Crystal record: Cd3Hg3Se2Te4 (Cm)

The starting structure is that of CdTe (P6_3mc), with 1/2 of the Cd replaced by Hg and 1/3 of the Te replaced by Se in one ordered arrangement.

The geometry is from HSE06 (VASP, 450 eV cutoff) under symmetry constraints. Values from r2SCAN (VASP) follow a separate relaxation.

Computing times, on virtual CPUs of a shared Intel Xeon server
Method | k-points | One run
HSE06 (VASP) | 3×3×2 | 8.8 min on 16 CPUs
r2SCAN (VASP) | 6×6×3 | 4.8 min on 6 CPUs
r2SCAN0 (VASP) | 3×3×2 | 6.8 min on 16 CPUs
One run is the wall time to compute the 12-atom cell from scratch, at fixed geometry with those k-points, plus any analysis of its bands, orbitals and charges, which differs between methods. Semilocal runs correct the energies, forces and stresses of HSE06 (VASP) for a coarse k-mesh, and a single run's time leaves them out.

Spin-orbit coupling is left out of the properties listed below, though the crystal holds Hg and Te. The HSE06 k-mesh is coarse, which can put its gap about 0.1 eV off.

{"space_group": "Cm (No. 8)", "abc_angstrom": [16.817, 4.545, 10.829], "angles": [90, 105.57, 90], "sites": [["Se", "2a", 0.6529, 0, 0.6833], ["Se", "2a", 0.5969, 0, 0.0647], ["Cd", "2a", 0.1096, 0, 0.2017], ["Cd", "2a", 0.0659, 0, 0.6143], ["Cd", "2a", 0.7144, 0, 0.9381], ["Te", "2a", 0.316, 0, 0.0155], ["Te", "2a", 0.2588, 0, 0.4037], ["Te", "2a", 0.9908, 0, 0.3463], ["Te", "2a", 0.9349, 0, 0.7374], ["Hg", "2a", 0.4452, 0, 0.895], ["Hg", "2a", 0.3888, 0, 0.2859], ["Hg", "2a", 0.7758, 0, 0.5642]]}

Property | Method and value
Band gap (eV) | HSE06 gives 0.62, r2SCAN gives 0.20
Formation energy (eV/atom) | HSE06 gives −0.461, r2SCAN gives −0.413
Volume per atom (Å³) | HSE06 gives 33.22, r2SCAN gives 33.24

In HSE06 the valence edge is mainly Te p; the conduction edge is mainly Hg s, Te s and Cd s. r2SCAN0 typically makes a semiconductor's gap 0.7 eV too wide. The hybrid r2SCAN0 in the program VASP disagrees on the band gap, giving 1.39 eV.

At 0 K, the machine-learned potential MACE-MPA-0 finds no imaginary vibration in a supercell of 48 atoms.